Relaxed structures: Sc2GeSiO7

Biaxial strain was applied to Sc2GeSiO7 in the (001) plane. Positive strain is tensile. Indices refer to the conventional cell of the ordered crystal (Cm). The atoms and the rest of the lattice relaxed, so that the only stress is the imposed one.

Sc2GeSiO7 (Cm), -3% biaxial strain in the (001) plane, relaxed in PBEsol (VASP):
{"group": "Cm", "cell": {"a": 6.283, "b": 8.354, "c": 4.947, "beta": 100.93}, "sites": [["Ge", "2a", 0.2569, 0, 0.4093], ["O", "2a", 0.0752, 0.5, 0.3082], ["O", "2a", 0.3885, 0, 0.7564], ["O", "2a", 0.4844, 0.5, 0.4502], ["O", "4b", 0.2456, 0.1777, 0.2148], ["O", "4b", 0.2668, 0.3416, 0.7813], ["Sc", "4b", 0.4988, 0.1949, 0.9993], ["Si", "2a", 0.2726, 0.5, 0.585]]}

Sc2GeSiO7 (Cm), -1.5% biaxial strain in the (001) plane, relaxed in PBEsol (VASP):
{"group": "Cm", "cell": {"a": 6.38, "b": 8.483, "c": 4.885, "beta": 101.64}, "sites": [["Ge", "2a", 0.2492, 0, 0.4067], ["O", "2a", 0.0794, 0.5, 0.3026], ["O", "2a", 0.3929, 0, 0.7531], ["O", "2a", 0.4853, 0.5, 0.4601], ["O", "4b", 0.2441, 0.1745, 0.2108], ["O", "4b", 0.267, 0.3425, 0.7843], ["Sc", "4b", 0.4993, 0.1933, 0.9996], ["Si", "2a", 0.2725, 0.5, 0.5879]]}

Sc2GeSiO7 (Cm), +1.5% biaxial strain in the (001) plane, relaxed in PBEsol (VASP):
{"group": "Cm", "cell": {"a": 6.575, "b": 8.742, "c": 4.761, "beta": 103.06}, "sites": [["Ge", "2a", 0.2329, 0, 0.4006], ["O", "2a", 0.0904, 0.5, 0.2917], ["O", "2a", 0.4003, 0, 0.7441], ["O", "2a", 0.4886, 0.5, 0.4846], ["O", "4b", 0.2397, 0.1682, 0.2016], ["O", "4b", 0.2675, 0.3444, 0.7906], ["Sc", "4b", 0, 0.3101, 0.9995], ["Si", "2a", 0.2734, 0.5, 0.5955]]}

Sc2GeSiO7 (Cm), +3% biaxial strain in the (001) plane, relaxed in PBEsol (VASP):
{"group": "Cm", "cell": {"a": 6.672, "b": 8.871, "c": 4.698, "beta": 103.67}, "sites": [["Ge", "2a", 0.2266, 0, 0.3971], ["O", "2a", 0.0944, 0.5, 0.2888], ["O", "2a", 0.4014, 0, 0.7411], ["O", "2a", 0.4898, 0.5, 0.4923], ["O", "4b", 0.2374, 0.166, 0.1974], ["O", "4b", 0.2685, 0.3456, 0.7939], ["Sc", "4b", 0.0003, 0.3116, 0.9994], ["Si", "2a", 0.2755, 0.5, 0.5992]]}

Sc2GeSiO7 (Cm), +3% biaxial strain in the (001) plane, other dimensions held, relaxed in PBEsol (VASP):
{"group": "Cm", "cell": {"a": 6.672, "b": 8.871, "c": 4.83, "beta": 102.74}, "sites": [["Ge", "2a", 0.2297, 0, 0.4009], ["O", "2a", 0.0959, 0.5, 0.2924], ["O", "2a", 0.3996, 0, 0.7399], ["O", "2a", 0.4902, 0.5, 0.4921], ["O", "4b", 0.237, 0.1652, 0.1975], ["O", "4b", 0.268, 0.3458, 0.792], ["Sc", "4b", 0.0001, 0.3117, 0.9994], ["Si", "2a", 0.2744, 0.5, 0.5971]]}
